Mg5Ag6Cd (Immm)

This crystal was derived from Mg5Ag6In (Immm) by replacing In by Cd.

We optimised the atoms and lattice with plane-wave r2SCAN in our DFT code, keeping the symmetry. For comparison we relaxed it with the hybrid HSE06 (our DFT code), PBEsol (our DFT code) and the machine-learned potential PET-MAD-S 1.6.

Computing times, on virtual CPUs of a shared Intel Xeon server
Method | k-points | One run
r2SCAN (our DFT code) | 7×7×7 | 3.7 min on 1 CPU
PBEsol (our DFT code) | 7×7×7 | 2.4 min on 1 CPU
MS0 (VASP) | 7×7×7 | not given
HSE06 (our DFT code) | 7×7×7 | 75 s on 16 CPUs
HISS (our DFT code) | 7×7×7 | 80 s on 16 CPUs
PET-MAD-S 1.6 | n/a | under 1 s on 1 CPU
One run is the wall time to compute the 12-atom cell from scratch, at fixed geometry with those k-points, plus any analysis of its bands, orbitals and charges, which differs between methods.

HSE06 tends to make a metal's bands too wide and its moments too large, so a GGA is often nearer to measurement. The density of states is a broadened average over interpolated bands, and can be 20% or more from the value at the Fermi level itself.

data_Mg5Ag6Cd
_symmetry_space_group_name_H-M 'Immm'
_symmetry_Int_Tables_number 71
_cell_length_a 4.679
_cell_length_b 6.662
_cell_length_c 13.935
_cell_angle_alpha 90
_cell_angle_beta 90
_cell_angle_gamma 90
loop_
_atom_site_label
_atom_site_fract_x
_atom_site_fract_y
_atom_site_fract_z
Mg1 0 0 0
Mg2 0 0 0.3352
Mg3 0.5 0 0.1679
Ag1 0.5 0.2418 0
Ag2 0 0.2459 0.1688
Cd1 0 0.5 0

Formation energy (eV/atom): r2SCAN gives −0.190, HSE06 gives −0.215, PBEsol gives −0.228, PET-MAD-S 1.6 gives −0.198
Volume per atom (Å³): r2SCAN gives 18.10, HSE06 gives 18.51, PBEsol gives 17.72, PET-MAD-S 1.6 gives 18.11
Bulk modulus (GPa): r2SCAN gives 74, PBEsol gives 77, PET-MAD-S 1.6 gives 68
Density of states within 0.4 eV of E_F (states/eV per atom): r2SCAN gives 0.26, HSE06 gives 0.24, PBEsol gives 0.27
Shear modulus (GPa): r2SCAN gives 34, PBEsol gives 34, PET-MAD-S 1.6 gives 29
Debye temperature from elasticity (K): r2SCAN gives 284, PBEsol gives 283, PET-MAD-S 1.6 gives 261
Highest phonon at Γ (cm⁻¹): PBEsol gives 257, PET-MAD-S 1.6 gives 246

It has no band gap in r2SCAN. It has none in HSE06 or HISS either.

At 0 K, PBEsol finds no imaginary vibration at the zone centre.